Trigonal TbNi5Sb from first principles

The starting structure is that of CePt5Sb (R-3), with Ce replaced by Tb, and Pt replaced by Ni.

Method
VASP relaxed the atoms and the lattice in PBE, with PBE PAW potentials (Ni_pv, Sb, Tb_3), a 520 eV cutoff, Gaussian smearing of 0.1 eV and 6×6×6 k-points along the computed cell's own vectors. The spins are collinear and spin–orbit coupling is left out, so no moment has an orbital part. An atom's moment is the part within a sphere round it, so the atoms' moments needn't add up to the cell's.

Computing times, on virtual CPUs of a shared Intel Xeon server
Method | k-points | Work | Runs | Total CPU time
PBE (VASP) | 6×6×6 | 1 cell of 14 atoms, relaxed | 6 | 19 h
A total includes any relaxation, mostly from another method's geometry, and further runs for band edges, spin states, other properties or references, whose cells and meshes can differ.

The 4f electrons of Tb are frozen in the core, as in Tb³⁺, so no computed moment includes theirs. By Hund's rules the free ion has 9 μB, from spin and orbit together, and a crystal's field can lower that. The PBE formation energy is against the pure elements, each relaxed by the same method, and has no fitted corrections. In a test on known compounds, such values lay typically 0.05 eV per atom from measured enthalpies, and over 0.18 in one case of ten. It doesn't show whether the crystal is stable against other compounds.

Structure
The crystal is trigonal, R-3m (No. 166, hexagonal axes), with a = 4.882 Å, c = 29.081 Å. These and the sites are of the conventional cell, and the computed one has 14 atoms.

Element | Site | Position | Spin moment in PBE, without the 4f electrons of Tb (μB)
Ni | 18h | 0.0008, 0.5004, 0.0703 | 0.00
Ni | 6c | 0, 0, 0.1918 | 0.00
Ni | 6c | 0, 0, 0.3337 | 0.00
Sb | 6c | 0, 0, 0.1066 | 0.00
Tb | 3b | 0, 0, 1/2 | 0.00
Tb | 3a | 0, 0, 0 | 0.00

Results
Net spin moment of the 14-atom cell, without the 4f electrons of Tb: PBE gives 0.00 μB
Formation energy: PBE gives −0.366 eV/atom
Volume: PBE gives 14.29 Å³ per atom

In PBE the state given has no atom with a moment of 0.1 μB or more, and no gap or one of under 0.1 eV. Its spins started with sizes of 1.5 μB on Ni. The crystal was first relaxed from a start with parallel spins, and two other patterns of signs were then tried at that geometry. Both ended with much the same moments as the first. An order that wasn't tried may lie lower. The relaxation kept the symmetry of the atoms and their starting spins. Any distortions of under 0.02 Å were then averaged out. The crystal started in the space group R-3 and ended in R-3m.